Relaxed structures: VTa2NbO8

One point defect at a time was put into VTa2NbO8: O vacancy (site 2 of 4); Nb-on-Ta antisite (site 1 of 2). The perfect cell has 24 atoms. Its lattice was held, and the atoms relaxed.

VTa2NbO8 (Cmm2), spin-polarized, relaxed in PBE (VASP):
{"group": "Cmm2", "cell": {"a": 6.778, "b": 6.85, "c": 6.05}, "sites": [["Nb", "2b", 0, 0.5, 0.5122], ["O", "4d", 0.2017, 0, 0.4913], ["O", "4d", 0.2029, 0, 0.0083], ["O", "4e", 0, 0.2942, 0.7538], ["O", "4e", 0, 0.2964, 0.245], ["Ta", "2a", 0, 0, 0.2516], ["Ta", "2b", 0, 0.5, 0.9895], ["V", "2a", 0, 0, 0.75]]}

A neutral O vacancy (site 2 of 4) in VTa2NbO8 (Cmm2), 24-atom cell, spin-polarized, relaxed in PBE (VASP):
23
Lattice="0 6.7782 0 -6.8496 0 0 3.4248 -3.3891 6.0495" pbc="T T T"
O -3.425 2.027 0.042
O 0 5.397 0.046
O 0 1.374 0.057
O -4.813 -0.068 1.431
O -2.037 -0.068 1.431
Ta 0 -0.023 1.539
O -5.431 3.422 1.481
Ta -3.425 3.413 1.539
O -1.418 3.422 1.481
O -3.425 1.997 2.935
O 0 -1.368 2.984
O 0 1.36 2.967
Nb 0 3.403 3.008
O -3.425 4.77 2.982
Nb -3.425 -0.005 3.191
O -1.95 0.054 4.542
O 1.95 0.054 4.542
V -3.425 3.362 4.527
O -1.348 3.343 4.563
O 1.348 3.343 4.563
V 0 0.092 4.684
Ta -3.425 -0.007 5.94
Ta 0 3.391 6.021

A neutral Nb-on-Ta antisite (site 1 of 2) in VTa2NbO8 (Cmm2), 24-atom cell, spin-polarized, relaxed in PBE (VASP):
24
Lattice="0 6.7782 0 -6.8496 0 0 3.4248 -3.3891 6.0495" pbc="T T T"
O 0 1.377 0.045
O -3.425 2.019 0.04
Ta 0 3.389 0.001
O -3.425 4.759 0.04
O 0 5.401 0.045
O -4.81 0 1.509
O -2.039 0 1.509
Nb 0 0 1.532
O -5.448 3.389 1.459
Ta -3.425 3.389 1.526
O -1.401 3.389 1.459
O 0 -1.385 2.975
Nb -3.425 0 3.026
O 0 1.385 2.975
O -3.425 2.032 2.975
O -3.425 4.746 2.975
Nb 0 3.389 3.159
O -2.084 0 4.541
V 0 0 4.509
O 2.084 0 4.541
V -3.425 3.389 4.563
O -1.448 3.389 4.568
O 1.448 3.389 4.568
Ta 0 3.389 5.956
